Relaxed structures: Pd2Ge

The amount of Bi in Pd2Ge was varied, by putting it in place of one Ge atom (site 1 of 2) in cells of 54, 27 and 18 atoms. In each cell the atoms and the lattice relaxed.

Pd2Ge (P-62m), relaxed in SCAN (VASP):
{"group": "P-62m", "cell": {"a": 6.632, "c": 3.51}, "sites": [["Ge", "1a", 0, 0, 0], ["Ge", "2d", "1/3", "2/3", 0.5], ["Pd", "3f", 0, 0.3942, 0], ["Pd", "3g", 0, 0.7335, 0.5]]}

Bi substituting for Ge (site 1 of 2) in Pd2Ge (P-62m), 5.56% Bi, relaxed in r2SCAN (our DFT code):
{"group": "R3m", "cell": {"a": 11.69, "c": 20.919}, "sites": [["Bi", "3a", 0, 0, 0.8334], ["Ge", "3a", 0, 0, 0.1654], ["Ge", "3a", 0, 0, 0.3328], ["Ge", "3a", 0, 0, 0.5013], ["Ge", "3a", 0, 0, 0.6691], ["Ge", "3a", 0, 0, 0.9983], ["Ge", "18c", 0.001, 0.3383, 0.7495], ["Ge", "18c", 0.0013, 0.3379, 0.917], ["Pd", "9b", 0.0635, 0.5318, 0.4994], ["Pd", "9b", 0.0695, 0.5348, 0.6661], ["Pd", "9b", 0.072, 0.536, 0.8329], ["Pd", "9b", 0.0743, 0.5372, 0.1678], ["Pd", "9b", 0.0757, 0.5378, 0.3361], ["Pd", "9b", 0.0773, 0.5387, 0.998], ["Pd", "9b", 0.1767, 0.0884, 0.0816], ["Pd", "9b", 0.1769, 0.0885, 0.417], ["Pd", "9b", 0.1771, 0.0886, 0.2487], ["Pd", "9b", 0.1782, 0.0891, 0.5848], ["Pd", "9b", 0.1922, 0.0961, 0.9224], ["Pd", "9b", 0.1943, 0.0971, 0.7457]]}

Bi substituting for Ge (site 1 of 2) in Pd2Ge (P-62m), 5.56% Bi, relaxed in PBEsol (our DFT code):
{"group": "R3m", "cell": {"a": 11.714, "c": 20.367}, "sites": [["Bi", "3a", 0, 0, 0.8334], ["Ge", "3a", 0, 0, 0.1651], ["Ge", "3a", 0, 0, 0.3326], ["Ge", "3a", 0, 0, 0.5015], ["Ge", "3a", 0, 0, 0.6696], ["Ge", "3a", 0, 0, 0.9978], ["Ge", "18c", 0.0009, 0.3382, 0.7495], ["Ge", "18c", 0.0012, 0.3379, 0.917], ["Pd", "9b", 0.0657, 0.5328, 0.4993], ["Pd", "9b", 0.0708, 0.5354, 0.6658], ["Pd", "9b", 0.0732, 0.5366, 0.8328], ["Pd", "9b", 0.076, 0.538, 0.1679], ["Pd", "9b", 0.0774, 0.5387, 0.3364], ["Pd", "9b", 0.0789, 0.5394, 0.9981], ["Pd", "9b", 0.1784, 0.0892, 0.417], ["Pd", "9b", 0.1784, 0.0892, 0.0812], ["Pd", "9b", 0.1787, 0.0894, 0.2485], ["Pd", "9b", 0.1799, 0.09, 0.5851], ["Pd", "9b", 0.1941, 0.0971, 0.9224], ["Pd", "9b", 0.1961, 0.0981, 0.7459]]}

Bi substituting for Ge (site 1 of 2) in Pd2Ge (P-62m), 5.56% Bi, relaxed in HSE06 (our DFT code):
{"group": "R3m", "cell": {"a": 11.713, "c": 20.644}, "sites": [["Bi", "3a", 0, 0, 0.8332], ["Ge", "3a", 0, 0, 0.1655], ["Ge", "3a", 0, 0, 0.3326], ["Ge", "3a", 0, 0, 0.5012], ["Ge", "3a", 0, 0, 0.6685], ["Ge", "3a", 0, 0, 0.999], ["Ge", "18c", 0.0006, 0.3378, 0.7494], ["Ge", "18c", 0.001, 0.3375, 0.9173], ["Pd", "9b", 0.0651, 0.5326, 0.4995], ["Pd", "9b", 0.0696, 0.5348, 0.6664], ["Pd", "9b", 0.0718, 0.5359, 0.8329], ["Pd", "9b", 0.0738, 0.5369, 0.1677], ["Pd", "9b", 0.0754, 0.5377, 0.3357], ["Pd", "9b", 0.0771, 0.5386, 0.9981], ["Pd", "9b", 0.177, 0.0885, 0.4169], ["Pd", "9b", 0.1776, 0.0888, 0.0818], ["Pd", "9b", 0.1777, 0.0888, 0.2487], ["Pd", "9b", 0.1787, 0.0893, 0.5846], ["Pd", "9b", 0.191, 0.0955, 0.9223], ["Pd", "9b", 0.1933, 0.0967, 0.7455]]}

Bi substituting for Ge (site 1 of 2) in Pd2Ge (P-62m), 11.1% Bi, relaxed in r2SCAN (our DFT code):
{"group": "R3m", "cell": {"a": 11.87, "c": 10.312}, "sites": [["Bi", "3a", 0, 0, 0.3336], ["Ge", "3a", 0, 0, 0.0044], ["Ge", "3a", 0, 0, 0.6651], ["Ge", "18c", 0.0009, 0.3293, 0.8318], ["Pd", "9b", 0.0882, 0.1763, 0.8331], ["Pd", "9b", 0.0962, 0.1925, 0.5128], ["Pd", "9b", 0.0973, 0.1945, 0.1572], ["Pd", "9b", 0.2016, 0.4031, 0.9924], ["Pd", "9b", 0.2034, 0.4069, 0.335], ["Pd", "9b", 0.2053, 0.4106, 0.6716]]}

Bi substituting for Ge (site 1 of 2) in Pd2Ge (P-62m), 11.1% Bi, relaxed in PBEsol (our DFT code) (doubtful: it relaxed to a cell whose proportions differ from the given one's by over 8%):
{"group": "R3m", "cell": {"a": 12.089, "c": 9.644}, "sites": [["Bi", "3a", 0, 0, 0.3348], ["Ge", "3a", 0, 0, 0.0008], ["Ge", "3a", 0, 0, 0.6671], ["Ge", "18c", 0.0008, 0.3308, 0.832], ["Pd", "9b", 0.093, 0.186, 0.8319], ["Pd", "9b", 0.0991, 0.1982, 0.5133], ["Pd", "9b", 0.0992, 0.1983, 0.1573], ["Pd", "9b", 0.2048, 0.4096, 0.9952], ["Pd", "9b", 0.206, 0.4121, 0.3339], ["Pd", "9b", 0.2085, 0.4169, 0.6702]]}

Bi substituting for Ge (site 1 of 2) in Pd2Ge (P-62m), 11.1% Bi, relaxed in HSE06 (our DFT code):
{"group": "R3m", "cell": {"a": 11.814, "c": 10.313}, "sites": [["Bi", "3a", 0, 0, 0.3325], ["Ge", "3a", 0, 0, 0.0029], ["Ge", "3a", 0, 0, 0.6666], ["Ge", "18c", 0.0005, 0.3295, 0.8324], ["Pd", "9b", 0.0882, 0.1763, 0.8332], ["Pd", "9b", 0.0947, 0.1894, 0.5119], ["Pd", "9b", 0.0962, 0.1924, 0.1569], ["Pd", "9b", 0.2015, 0.403, 0.9936], ["Pd", "9b", 0.2027, 0.4053, 0.3353], ["Pd", "9b", 0.2044, 0.4089, 0.6703]]}

Bi substituting for Ge (site 1 of 2) in Pd2Ge (P-62m), 16.7% Bi, relaxed in r2SCAN (our DFT code):
{"group": "P-62m", "cell": {"a": 6.984, "c": 6.689}, "sites": [["Bi", "1b", 0, 0, 0.5], ["Ge", "1a", 0, 0, 0], ["Ge", "4h", "1/3", "2/3", 0.2464], ["Pd", "3f", 0, 0.3746, 0], ["Pd", "3g", 0, 0.3939, 0.5], ["Pd", "6i", 0, 0.7062, 0.2322]]}

Bi substituting for Ge (site 1 of 2) in Pd2Ge (P-62m), 16.7% Bi, relaxed in PBEsol (our DFT code):
{"group": "P-62m", "cell": {"a": 7.001, "c": 6.49}, "sites": [["Bi", "1a", 0, 0, 0], ["Ge", "1b", 0, 0, 0.5], ["Ge", "4h", "1/3", "2/3", 0.2531], ["Pd", "3f", 0, 0.3894, 0], ["Pd", "3g", 0, 0.3713, 0.5], ["Pd", "6i", 0, 0.7028, 0.2666]]}

Bi substituting for Ge (site 1 of 2) in Pd2Ge (P-62m), 16.7% Bi, relaxed in SCAN (VASP):
{"group": "P-62m", "cell": {"a": 6.93, "c": 6.718}, "sites": [["Bi", "1b", 0, 0, 0.5], ["Ge", "1a", 0, 0, 0], ["Ge", "4h", "1/3", "2/3", 0.2466], ["Pd", "3f", 0, 0.375, 0], ["Pd", "3g", 0, 0.3949, 0.5], ["Pd", "6i", 0, 0.7065, 0.2329]]}

Bi substituting for Ge (site 1 of 2) in Pd2Ge (P-62m), 16.7% Bi, relaxed in HSE06 (our DFT code):
{"group": "P-62m", "cell": {"a": 6.955, "c": 6.684}, "sites": [["Bi", "1b", 0, 0, 0.5], ["Ge", "1a", 0, 0, 0], ["Ge", "4h", "1/3", "2/3", 0.2456], ["Pd", "3f", 0, 0.3767, 0], ["Pd", "3g", 0, 0.3938, 0.5], ["Pd", "6i", 0, 0.7086, 0.2336]]}
